Relaxed structures: Cu10AlIn

In Cu10AlIn, every In atom was replaced by Co, Sn or Pt. Each began in the structure of Cu10AlIn, and the atoms and the lattice relaxed within its symmetry.

Cu10AlIn (P-62m), relaxed in vdW-DF-cx (Quantum ESPRESSO):
{"group": "P-62m", "cell": {"a": 4.482, "c": 8.441}, "sites": [["Al", "1b", 0, 0, 0.5], ["Cu", "2c", "1/3", "2/3", 0], ["Cu", "2d", "1/3", "2/3", 0.5], ["Cu", "6i", 0, 0.6566, 0.257], ["In", "1a", 0, 0, 0]]}

Cu10AlIn (P-62m), relaxed in revTPSS (VASP):
{"group": "P-62m", "cell": {"a": 4.494, "c": 8.455}, "sites": [["Al", "1b", 0, 0, 0.5], ["Cu", "2c", "1/3", "2/3", 0], ["Cu", "2d", "1/3", "2/3", 0.5], ["Cu", "6i", 0, 0.656, 0.2568], ["In", "1a", 0, 0, 0]]}

Cu10AlIn (P-62m), relaxed in SCAN+rVV10 (VASP):
{"group": "P-62m", "cell": {"a": 4.469, "c": 8.424}, "sites": [["Al", "1b", 0, 0, 0.5], ["Cu", "2c", "1/3", "2/3", 0], ["Cu", "2d", "1/3", "2/3", 0.5], ["Cu", "6i", 0, 0.6579, 0.2581], ["In", "1a", 0, 0, 0]]}

Cu10AlIn (P-62m), relaxed in LDA (SIESTA):
{"group": "P-62m", "cell": {"a": 4.44, "c": 8.343}, "sites": [["Al", "1b", 0, 0, 0.5], ["Cu", "2c", "1/3", "2/3", 0], ["Cu", "2d", "1/3", "2/3", 0.5], ["Cu", "6i", 0, 0.6541, 0.2573], ["In", "1a", 0, 0, 0]]}

Cu10AlCo (P-62m), spin-polarized, relaxed in PBEsol (VASP):
{"group": "P-62m", "cell": {"a": 4.373, "c": 8.314}, "sites": [["Al", "1b", 0, 0, 0.5], ["Co", "1a", 0, 0, 0], ["Cu", "2c", "1/3", "2/3", 0], ["Cu", "2d", "1/3", "2/3", 0.5], ["Cu", "6i", 0, 0.6681, 0.2471]]}

Cu10AlSn (P-62m), relaxed in PBEsol (VASP):
{"group": "P-62m", "cell": {"a": 4.506, "c": 8.447}, "sites": [["Al", "1b", 0, 0, 0.5], ["Cu", "2c", "1/3", "2/3", 0], ["Cu", "2d", "1/3", "2/3", 0.5], ["Cu", "6i", 0, 0.6569, 0.2578], ["Sn", "1a", 0, 0, 0]]}

Cu10AlPt (P-62m), relaxed in PBEsol (VASP):
{"group": "P-62m", "cell": {"a": 4.434, "c": 8.414}, "sites": [["Al", "1b", 0, 0, 0.5], ["Cu", "2c", "1/3", "2/3", 0], ["Cu", "2d", "1/3", "2/3", 0.5], ["Cu", "6i", 0, 0.664, 0.2533], ["Pt", "1a", 0, 0, 0]]}

Cu10AlPt (P-62m), relaxed in vdW-DF-cx (Quantum ESPRESSO):
{"group": "P-62m", "cell": {"a": 4.425, "c": 8.399}, "sites": [["Al", "1b", 0, 0, 0.5], ["Cu", "2c", "1/3", "2/3", 0], ["Cu", "2d", "1/3", "2/3", 0.5], ["Cu", "6i", 0, 0.6636, 0.2535], ["Pt", "1a", 0, 0, 0]]}

Cu10AlPt (P-62m), relaxed in revTPSS (VASP):
{"group": "P-62m", "cell": {"a": 4.434, "c": 8.408}, "sites": [["Al", "1b", 0, 0, 0.5], ["Cu", "2c", "1/3", "2/3", 0], ["Cu", "2d", "1/3", "2/3", 0.5], ["Cu", "6i", 0, 0.6632, 0.253], ["Pt", "1a", 0, 0, 0]]}

Cu10AlPt (P-62m), relaxed in SCAN+rVV10 (VASP):
{"group": "P-62m", "cell": {"a": 4.402, "c": 8.374}, "sites": [["Al", "1b", 0, 0, 0.5], ["Cu", "2c", "1/3", "2/3", 0], ["Cu", "2d", "1/3", "2/3", 0.5], ["Cu", "6i", 0, 0.6659, 0.254], ["Pt", "1a", 0, 0, 0]]}

Cu10AlPt (P-62m), relaxed in LDA (SIESTA):
{"group": "P-62m", "cell": {"a": 4.376, "c": 8.304}, "sites": [["Al", "1b", 0, 0, 0.5], ["Cu", "2c", "1/3", "2/3", 0], ["Cu", "2d", "1/3", "2/3", 0.5], ["Cu", "6i", 0, 0.6627, 0.2533], ["Pt", "1a", 0, 0, 0]]}

Cu10AlPt (P-62m), held on the lattice of Cu10AlIn, relaxed in r2SCAN (VASP):
{"group": "P-62m", "cell": {"a": 4.508, "c": 8.498}, "sites": [["Al", "1b", 0, 0, 0.5], ["Cu", "2c", "1/3", "2/3", 0], ["Cu", "2d", "1/3", "2/3", 0.5], ["Cu", "6i", 0, 0.6648, 0.2534], ["Pt", "1a", 0, 0, 0]]}

Cu10AlPt (P-62m), held on the lattice of Cu10AlIn, relaxed in PBEsol (VASP):
{"group": "P-62m", "cell": {"a": 4.494, "c": 8.462}, "sites": [["Al", "1b", 0, 0, 0.5], ["Cu", "2c", "1/3", "2/3", 0], ["Cu", "2d", "1/3", "2/3", 0.5], ["Cu", "6i", 0, 0.6644, 0.2529], ["Pt", "1a", 0, 0, 0]]}
